Orthorhombic InBi3Se2Te4 from first principles

This crystal was built from InSb3Se2Te4 (Imm2; itself made from Sb2Te3 by substitution) by replacing Sb by Bi.

The geometry is from r2SCAN (VASP, 450 eV cutoff) under symmetry constraints. Values from PBEsol (GPAW) and the machine-learned potential PET-OMat-S follow a separate relaxation.

Computing times, on virtual CPUs of a shared Intel Xeon server
Method | k-points | One run
r2SCAN (VASP) | 8×8×8 | not given
r2SCAN (GPAW) | 8×8×8 | 55 min on 8 CPUs
PBEsol (GPAW) | 8×8×8 | 7.5 min on 8 CPUs
MS-PBEl (VASP) | 8×8×8 | not given
PET-OMat-S | n/a | under 1 s on 1 CPU
One run is the wall time to compute the 10-atom cell from scratch, at fixed geometry with those k-points, plus any analysis of its bands, orbitals and charges, which differs between methods.

A machine-learned potential finds that this structure, once disturbed, distorts and gains at least 102 meV per atom. The density of states is a broadened average over interpolated bands, and can be 20% or more from the value at the Fermi level itself.

Formation energy (eV/atom): r2SCAN gives −0.119, PBEsol gives −0.118, PET-OMat-S gives −0.109
Volume per atom (Å³): r2SCAN gives 31.39, PBEsol gives 29.89, PET-OMat-S gives 32.92
Density of states at E_F (states/eV per atom): r2SCAN gives 0.50, PBEsol gives 0.55

It has no band gap in r2SCAN, and the states at the Fermi level are mainly Bi p and Te p.

At 0 K, PET-OMat-S finds it unstable, with imaginary vibration at the zone centre (down to 59i cm⁻¹).

data_InBi3Se2Te4
_symmetry_space_group_name_H-M 'Imm2'
_symmetry_Int_Tables_number 44
_cell_length_a 4.35
_cell_length_b 6.281
_cell_length_c 22.976
_cell_angle_alpha 90
_cell_angle_beta 90
_cell_angle_gamma 90
loop_
_atom_site_label
_atom_site_fract_x
_atom_site_fract_y
_atom_site_fract_z
Se1 0 0 0.1118
Se2 0 0 0.4983
In1 0.5 0 0.1887
Bi1 0 0.5 0.0985
Bi2 0.5 0 0.4047
Bi3 0 0.5 0.3024
Te1 0 0 0.8976
Te2 0 0 0.3053
Te3 0 0 0.6931
Te4 0 0.5 0.4997